Relaxed structures: CsReO4

In CsReO4, every O atom was replaced by S or Se. Each began in the structure of CsReO4, and the atoms and the lattice relaxed within its symmetry.

CsReO4 (I41/amd), relaxed in AM05 (Quantum ESPRESSO):
{"group": "I4_1/amd", "origin": 2, "cell": {"a": 6.106, "c": 14.746}, "sites": [["Cs", "4b", 0, 0.25, 0.375], ["O", "16h", 0, 0.0173, 0.8077], ["Re", "4a", 0, 0.25, 0.875]]}

CsReO4 (I41/amd), relaxed in PBE (CP2K):
{"group": "I4_1/amd", "origin": 2, "cell": {"a": 6.102, "c": 15.092}, "sites": [["Cs", "4b", 0, 0.25, 0.375], ["O", "16h", 0, 0.016, 0.8092], ["Re", "4a", 0, 0.25, 0.875]]}

CsReS4 (I41/amd), unstable to distortion according to a learned potential, relaxed in PBEsol (VASP):
{"group": "I4_1/amd", "origin": 2, "cell": {"a": 6.551, "c": 18.203}, "sites": [["Cs", "4b", 0, 0.25, 0.375], ["Re", "4a", 0, 0.25, 0.875], ["S", "16h", 0, 0.0165, 0.1933]]}

CsReS4 (I41/amd), unstable to distortion according to a learned potential, relaxed in AM05 (Quantum ESPRESSO):
{"group": "I4_1/amd", "origin": 2, "cell": {"a": 6.693, "c": 19.102}, "sites": [["Cs", "4b", 0, 0.25, 0.375], ["Re", "4a", 0, 0.25, 0.875], ["S", "16h", 0, 0.0104, 0.1898]]}

CsReS4 (I41/amd), unstable to distortion according to a learned potential, relaxed in PBE (CP2K):
{"group": "I4_1/amd", "origin": 2, "cell": {"a": 6.818, "c": 19.266}, "sites": [["Cs", "4b", 0, 0.25, 0.375], ["Re", "4a", 0, 0.25, 0.875], ["S", "16h", 0, 0.0075, 0.1898]]}
